Relaxed structures: ZrTi2N3

The Ti and Zr atoms of ZrTi2N3 were arranged in different patterns on the sites that they share. All patterns used one cell of 12 atoms with 6 of these sites, and the atoms and the lattice relaxed.

ZrTi2N3 (C2/m), Immm order, relaxed in r2SCAN (VASP):
{"group": "C2/m", "cell": {"a": 5.361, "b": 9.274, "c": 3.087, "beta": 125.14}, "sites": [["N", "2d", 0, 0.5, 0.5], ["N", "4h", 0, 0.1746, 0.5], ["Ti", "4g", 0, 0.3295, 0], ["Zr", "2a", 0, 0, 0]]}

ZrTi2N3 (C2/m), Immm order, relaxed in PBEsol (VASP):
{"group": "C2/m", "cell": {"a": 5.322, "b": 9.198, "c": 3.061, "beta": 125.1}, "sites": [["N", "2d", 0, 0.5, 0.5], ["N", "4h", 0, 0.1753, 0.5], ["Ti", "4g", 0, 0.3307, 0], ["Zr", "2a", 0, 0, 0]]}

ZrTi2N3 (started in C2/m), Immm order, relaxed in LDA (CP2K):
{"group": "Immm", "cell": {"a": 3.036, "b": 4.319, "c": 9.122}, "sites": [["N", "2d", 0, 0.5, 0], ["N", "4j", 0, 0.5, 0.3243], ["Ti", "4i", 0, 0, 0.3309], ["Zr", "2a", 0, 0, 0]]}

ZrTi2N3 (C2/c), relaxed in r2SCAN (VASP):
{"group": "C2/c", "cell": {"a": 5.354, "b": 9.284, "c": 5.347, "beta": 109.33}, "sites": [["N", "4c", 0.25, 0.25, 0], ["N", "8f", 0.2372, 0.0873, 0.4993], ["Ti", "4e", 0, 0.0842, 0.75], ["Ti", "4e", 0, 0.2466, 0.25], ["Zr", "4e", 0, 0.416, 0.75]]}

ZrTi2N3 (C2/c), relaxed in LDA (CP2K):
{"group": "C2/c", "cell": {"a": 5.272, "b": 9.137, "c": 5.263, "beta": 109.34}, "sites": [["N", "4c", 0.25, 0.25, 0], ["N", "8f", 0.2356, 0.0878, 0.499], ["Ti", "4e", 0, 0.0838, 0.75], ["Ti", "4e", 0, 0.2474, 0.25], ["Zr", "4e", 0, 0.4166, 0.75]]}

ZrTi2N3 (C2/m), C2/m order, relaxed in PBEsol (VASP):
{"group": "C2/m", "cell": {"a": 5.314, "b": 9.205, "c": 5.302, "beta": 109.51}, "sites": [["N", "4i", 0.2377, 0, 0.2377], ["N", "8j", 0.2498, 0.1628, 0.7622], ["Ti", "2b", 0, 0.5, 0], ["Ti", "2c", 0, 0, 0.5], ["Ti", "4g", 0, 0.1631, 0], ["Zr", "4h", 0, 0.3334, 0.5]]}

ZrTi2N3 (C2/m), C2/m order, relaxed in LDA (CP2K):
{"group": "C2/m", "cell": {"a": 5.27, "b": 9.129, "c": 5.26, "beta": 109.5}, "sites": [["N", "4i", 0.2372, 0, 0.2373], ["N", "8j", 0.2497, 0.1627, 0.7626], ["Ti", "2b", 0, 0.5, 0], ["Ti", "2c", 0, 0, 0.5], ["Ti", "4g", 0, 0.1633, 0], ["Zr", "4h", 0, 0.3335, 0.5]]}
